Magnetic moments of Tb2PdNi2 (P4/mbm)

The starting structure is that of Ho2Pd2Cd (P4/mbm), with Ho replaced by Tb, Pd replaced by Ni, and Cd replaced by Pd.

VASP relaxed the atoms and the lattice in PBE, with PBE PAW potentials (Ni_pv, Pd, Tb_3), a 520 eV cutoff, Gaussian smearing of 0.1 eV and 4×4×7 k-points along the computed cell's own vectors. The spins are collinear and spin–orbit coupling is left out, so no moment has an orbital part. An atom's moment is the part within a sphere round it, so the atoms' moments needn't add up to the cell's.

Computing times, on virtual CPUs of a shared server
Method | k-points | Work | Runs | Total CPU time
PBE (VASP) | 4×4×7 | 1 cell of 10 atoms, relaxed | 7 | 7.6 h
A total includes any relaxation, mostly from another method's geometry, and further runs for band edges, spin states, other properties or references, whose cells and meshes can differ.

The 4f electrons of Tb are frozen in the core, as in Tb³⁺, so no computed moment includes theirs. By Hund's rules the free ion has 9 μB, from spin and orbit together, and a crystal's field can lower that. The PBE formation energy is against the pure elements, each relaxed by the same method, and has no fitted corrections. In a test on known compounds, such values lay typically 0.05 eV per atom from measured enthalpies, and over 0.18 in one case of ten. It doesn't show whether the crystal is stable against other compounds.

Net spin moment of the 10-atom cell, without the 4f electrons of Tb: PBE gives 0.00 μB
Formation energy: PBE gives −0.560 eV/atom
Volume: PBE gives 18.64 Å³ per atom

In PBE the state given has no atom with a moment of 0.1 μB or more, and no gap or one of under 0.1 eV. Its spins started with sizes of 1.5 μB on Ni. The crystal was first relaxed from a start with parallel spins, and two other patterns of signs were then tried at that geometry. Both ended with much the same moments as the first. An order that wasn't tried may lie lower. The relaxation kept the symmetry of the atoms and their starting spins. Any distortions of under 0.02 Å were then averaged out.

The crystal is tetragonal (P4/mbm). Its 10-atom cell in JSON:
{"lattice_angstrom": [[7.1189, 0.0, 0.0], [0.0, 7.1189, 0.0], [0.0, 0.0, 3.6788]], "species": ["Ni", "Ni", "Ni", "Ni", "Pd", "Pd", "Tb", "Tb", "Tb", "Tb"], "fractional": [[0.1181, 0.6181, 0.0], [0.8819, 0.3819, 0.0], [0.6181, 0.8819, 0.0], [0.3819, 0.1181, 0.0], [0.0, 0.0, 0.0], [0.5, 0.5, 0.0], [0.6808, 0.1808, 0.5], [0.3192, 0.8192, 0.5], [0.1808, 0.3192, 0.5], [0.8192, 0.6808, 0.5]]}

Spin moments in μB, without the 4f electrons of Tb, in the same order of atoms:
PBE: 0.00 0.00 0.00 0.00 0.00 0.00 0.00 0.00 0.00 0.00